Computed properties of CoAg (Fdd2)

CoAg was derived from CoCu (P-6m2; itself made from Co by substitution) by replacing Cu by Ag, then rearranging the Co and Ag atoms into a pattern of space group Fdd2.

The geometry is from PBE (VASP, 450 eV cutoff) under symmetry constraints. Single-point runs followed with SCAN (VASP). Values from the machine-learned potential MACE-MPA-0 follow a separate relaxation.

Computing times, on virtual CPUs of a shared server
Method | k-points | One run
PBE (VASP) | 8×8×8 | 4 min on 4 CPUs
SCAN (VASP) | 8×8×8 | 34 min on 16 CPUs
MACE-MPA-0 | n/a | under 1 s on 1 CPU
One run is the wall time to compute the 8-atom cell from scratch, at fixed geometry with those k-points, plus any analysis of its bands, orbitals and charges, which differs between methods.

A machine-learned potential finds that this structure, once disturbed, distorts and gains at least 27 meV per atom. The density of states is a broadened average over interpolated bands, and can be 20% or more from the value at the Fermi level itself. Bulk CoAg (Fdd2 order) was computed with parallel spins. At its relaxed geometry under PBE, one antiparallel start ends about 250 meV per magnetic atom higher, and no other order was tried. The k-mesh alone can make changes of about 3% in the density of states, so its trend here is hardly resolved.

The crystal is orthorhombic (Fdd2). Its primitive cell in fractional coordinates:
a, b, c = 5.241, 5.241, 5.468 Å; α, β, γ = 74.89°, 105.11°, 62.86°
Co 0.9802 0.9873 0.9832
Co 0.0127 0.0198 0.4832
Co 0.6128 0.9197 0.6835
Co 0.0803 0.3872 0.1835
Ag 0.4952 0.5211 0.9838
Ag 0.4789 0.5048 0.4838
Ag 0.5947 0.9216 0.1828
Ag 0.0784 0.4053 0.6828

Formation energy (eV/atom): PBE gives 0.420, MACE-MPA-0 gives 0.426
Spin moment per atom (μB): PBE gives 0.84, SCAN gives 0.96
Volume per atom (Å³): PBE gives 14.47, MACE-MPA-0 gives 14.62
Density of states within 0.4 eV of E_F (states/eV per atom): PBE gives 1.06, SCAN gives 0.45

It has no band gap in PBE, and the states at the Fermi level are mainly Co d.

At 0 K, MACE-MPA-0 finds it unstable, with imaginary vibration at the zone centre (down to 64i cm⁻¹). In PBE another ordering, of space group Pmmn, lies 9 meV/atom lower.